Relaxed structures: Ga3AlP3As

In Ga3AlP3As, a fraction x of the P atoms was replaced by N. Every composition used one cell of 8 atoms with 3 of these sites, and the atoms and the lattice relaxed.

Ga3AlP3As (Pm), relaxed in r2SCAN (VASP):
{"group": "Pm", "cell": {"a": 6.4, "b": 3.886, "c": 6.725, "beta": 90.01}, "sites": [["Al", "1b", 0.4887, 0.5, 0.833], ["As", "1b", 0.8715, 0.5, 0.8342], ["Ga", "1a", 0.004, 0, 0.6597], ["Ga", "1a", 0.5031, 0, 0.3332], ["Ga", "1b", 0.0043, 0.5, 0.1739], ["P", "1a", 0.3736, 0, 0.6641], ["P", "1a", 0.8753, 0, 0.3328], ["P", "1b", 0.3754, 0.5, 0.1691]]}

Ga3AlP3As (Pm), relaxed in PBEsol (VASP):
{"group": "Pm", "cell": {"a": 6.384, "b": 3.88, "c": 6.716, "beta": 90.01}, "sites": [["Al", "1b", 0.4879, 0.5, 0.8332], ["As", "1b", 0.8722, 0.5, 0.8343], ["Ga", "1a", 0.004, 0, 0.6592], ["Ga", "1a", 0.5033, 0, 0.3331], ["Ga", "1b", 0.0044, 0.5, 0.1744], ["P", "1a", 0.3735, 0, 0.6632], ["P", "1a", 0.8752, 0, 0.3325], ["P", "1b", 0.3754, 0.5, 0.1701]]}

Ga3AlP3As (Pm), relaxed in LDA (GPAW):
{"group": "Pm", "cell": {"a": 6.368, "b": 3.869, "c": 6.692, "beta": 90.01}, "sites": [["Al", "1b", 0.4886, 0.5, 0.8331], ["As", "1b", 0.871, 0.5, 0.8341], ["Ga", "1a", 0.0039, 0, 0.6605], ["Ga", "1a", 0.503, 0, 0.3332], ["Ga", "1b", 0.0041, 0.5, 0.1731], ["P", "1a", 0.3744, 0, 0.6648], ["P", "1a", 0.8753, 0, 0.3326], ["P", "1b", 0.3757, 0.5, 0.1686]]}

Ga3AlP3As (Pm), relaxed in rMS-RPBEl (VASP):
{"group": "Pm", "cell": {"a": 6.439, "b": 3.922, "c": 6.777, "beta": 90.04}, "sites": [["Al", "1b", 0.4869, 0.5, 0.1637], ["As", "1b", 0.871, 0.5, 0.1682], ["Ga", "1a", 0.0046, 0, 0.343], ["Ga", "1a", 0.504, 0, 0.6653], ["Ga", "1b", 0.004, 0.5, 0.8297], ["P", "1a", 0.3741, 0, 0.3334], ["P", "1a", 0.876, 0, 0.6691], ["P", "1b", 0.3754, 0.5, 0.8277]]}

Ga3AlP2NAs (Pm), relaxed in r2SCAN (VASP):
{"group": "Pm", "cell": {"a": 6.1, "b": 3.72, "c": 6.481, "beta": 90.29}, "sites": [["Al", "1b", 0.4737, 0.5, 0.1655], ["As", "1b", 0.8684, 0.5, 0.1627], ["Ga", "1a", 0.5513, 0, 0.6675], ["Ga", "1a", 0.9865, 0, 0.376], ["Ga", "1b", 0.988, 0.5, 0.7943], ["N", "1a", 0.8782, 0, 0.6657], ["P", "1a", 0.3689, 0, 0.3496], ["P", "1b", 0.3811, 0.5, 0.8186]]}

Ga3AlP2NAs (Pm), relaxed in PBEsol (VASP):
{"group": "Pm", "cell": {"a": 6.08, "b": 3.714, "c": 6.474, "beta": 90.41}, "sites": [["Al", "1b", 0.4713, 0.5, 0.1647], ["As", "1b", 0.8691, 0.5, 0.1621], ["Ga", "1a", 0.5534, 0, 0.668], ["Ga", "1a", 0.9858, 0, 0.3776], ["Ga", "1b", 0.9878, 0.5, 0.7933], ["N", "1a", 0.879, 0, 0.6666], ["P", "1a", 0.3685, 0, 0.3513], ["P", "1b", 0.3811, 0.5, 0.8163]]}

Ga3AlP2NAs (Pm), relaxed in LDA (GPAW):
{"group": "Pm", "cell": {"a": 6.07, "b": 3.695, "c": 6.45, "beta": 90.46}, "sites": [["Al", "1b", 0.4726, 0.5, 0.1648], ["As", "1b", 0.868, 0.5, 0.1613], ["Ga", "1a", 0.5527, 0, 0.6685], ["Ga", "1a", 0.9859, 0, 0.3759], ["Ga", "1b", 0.987, 0.5, 0.7936], ["N", "1a", 0.8805, 0, 0.6681], ["P", "1a", 0.3694, 0, 0.3497], ["P", "1b", 0.3799, 0.5, 0.8181]]}

Ga3AlP2NAs (Pm), relaxed in rMS-RPBEl (VASP):
{"group": "Pm", "cell": {"a": 6.132, "b": 3.751, "c": 6.522, "beta": 90.31}, "sites": [["Al", "1b", 0.4725, 0.5, 0.1647], ["As", "1b", 0.869, 0.5, 0.1644], ["Ga", "1a", 0.5533, 0, 0.6656], ["Ga", "1a", 0.986, 0, 0.3785], ["Ga", "1b", 0.9863, 0.5, 0.7945], ["N", "1a", 0.878, 0, 0.6664], ["P", "1a", 0.3689, 0, 0.3492], ["P", "1b", 0.382, 0.5, 0.8168]]}

Ga3AlPN2As (Pm), relaxed in r2SCAN (VASP):
{"group": "Pm", "cell": {"a": 5.794, "b": 3.527, "c": 6.142, "beta": 90.13}, "sites": [["Al", "1b", 0.4502, 0.5, 0.7862], ["As", "1b", 0.8668, 0.5, 0.8314], ["Ga", "1a", 0.0349, 0, 0.6328], ["Ga", "1a", 0.5346, 0, 0.3633], ["Ga", "1b", 0.9755, 0.5, 0.2105], ["N", "1a", 0.3788, 0, 0.6565], ["N", "1a", 0.8776, 0, 0.3488], ["P", "1b", 0.3775, 0.5, 0.1705]]}

Ga3AlPN2As (Pm), relaxed in PBEsol (VASP):
{"group": "Pm", "cell": {"a": 5.775, "b": 3.523, "c": 6.143, "beta": 90.07}, "sites": [["Al", "1b", 0.4474, 0.5, 0.7843], ["As", "1b", 0.8667, 0.5, 0.8337], ["Ga", "1a", 0.0355, 0, 0.6319], ["Ga", "1a", 0.5354, 0, 0.3632], ["Ga", "1b", 0.9758, 0.5, 0.2133], ["N", "1a", 0.3787, 0, 0.6543], ["N", "1a", 0.878, 0, 0.3497], ["P", "1b", 0.3786, 0.5, 0.1696]]}

Ga3AlPN2As (Pm), relaxed in LDA (GPAW):
{"group": "Pm", "cell": {"a": 5.776, "b": 3.509, "c": 6.129, "beta": 90.09}, "sites": [["Al", "1b", 0.4489, 0.5, 0.784], ["As", "1b", 0.8649, 0.5, 0.834], ["Ga", "1a", 0.0351, 0, 0.6342], ["Ga", "1a", 0.5349, 0, 0.3626], ["Ga", "1b", 0.9756, 0.5, 0.2121], ["N", "1a", 0.3803, 0, 0.6567], ["N", "1a", 0.8784, 0, 0.3492], ["P", "1b", 0.378, 0.5, 0.1671]]}

Ga3AlPN2As (Pm), relaxed in rMS-RPBEl (VASP):
{"group": "Pm", "cell": {"a": 5.814, "b": 3.555, "c": 6.183, "beta": 90.12}, "sites": [["Al", "1b", 0.4486, 0.5, 0.7858], ["As", "1b", 0.8681, 0.5, 0.8308], ["Ga", "1a", 0.0355, 0, 0.6303], ["Ga", "1a", 0.5342, 0, 0.3651], ["Ga", "1b", 0.975, 0.5, 0.2118], ["N", "1a", 0.3786, 0, 0.6562], ["N", "1a", 0.877, 0, 0.3488], ["P", "1b", 0.379, 0.5, 0.1711]]}

Ga3AlN3As (Pm), relaxed in r2SCAN (VASP):
{"group": "Pm", "cell": {"a": 5.522, "b": 3.362, "c": 5.847, "beta": 90.36}, "sites": [["Al", "1b", 0.429, 0.5, 0.1671], ["As", "1b", 0.8586, 0.5, 0.1609], ["Ga", "1a", 0.0259, 0, 0.3727], ["Ga", "1a", 0.5167, 0, 0.6661], ["Ga", "1b", 0.0221, 0.5, 0.798], ["N", "1a", 0.3774, 0, 0.3384], ["N", "1a", 0.8836, 0, 0.6707], ["N", "1b", 0.3825, 0.5, 0.8261]]}

Ga3AlN3As (Pm), relaxed in PBEsol (VASP):
{"group": "Pm", "cell": {"a": 5.503, "b": 3.358, "c": 5.846, "beta": 90.46}, "sites": [["Al", "1b", 0.4249, 0.5, 0.1673], ["As", "1b", 0.8582, 0.5, 0.1596], ["Ga", "1a", 0.0262, 0, 0.3737], ["Ga", "1a", 0.518, 0, 0.6666], ["Ga", "1b", 0.0231, 0.5, 0.7965], ["N", "1a", 0.3783, 0, 0.3405], ["N", "1a", 0.8839, 0, 0.6711], ["N", "1b", 0.3834, 0.5, 0.8246]]}

Ga3AlN3As (Pm), relaxed in LDA (GPAW):
{"group": "Pm", "cell": {"a": 5.51, "b": 3.35, "c": 5.829, "beta": 90.51}, "sites": [["Al", "1b", 0.4271, 0.5, 0.1671], ["As", "1b", 0.8562, 0.5, 0.1595], ["Ga", "1a", 0.0261, 0, 0.3719], ["Ga", "1a", 0.5171, 0, 0.6667], ["Ga", "1b", 0.0227, 0.5, 0.7979], ["N", "1a", 0.3805, 0, 0.3381], ["N", "1a", 0.8821, 0, 0.6721], ["N", "1b", 0.3842, 0.5, 0.8266]]}

Ga3AlN3As (Pm), relaxed in rMS-RPBEl (VASP):
{"group": "Pm", "cell": {"a": 5.545, "b": 3.378, "c": 5.886, "beta": 90.31}, "sites": [["Al", "1b", 0.4258, 0.5, 0.1661], ["As", "1b", 0.8595, 0.5, 0.1613], ["Ga", "1a", 0.0256, 0, 0.3757], ["Ga", "1a", 0.5183, 0, 0.6648], ["Ga", "1b", 0.0231, 0.5, 0.7971], ["N", "1a", 0.3767, 0, 0.3383], ["N", "1a", 0.8843, 0, 0.6721], ["N", "1b", 0.3828, 0.5, 0.8246]]}
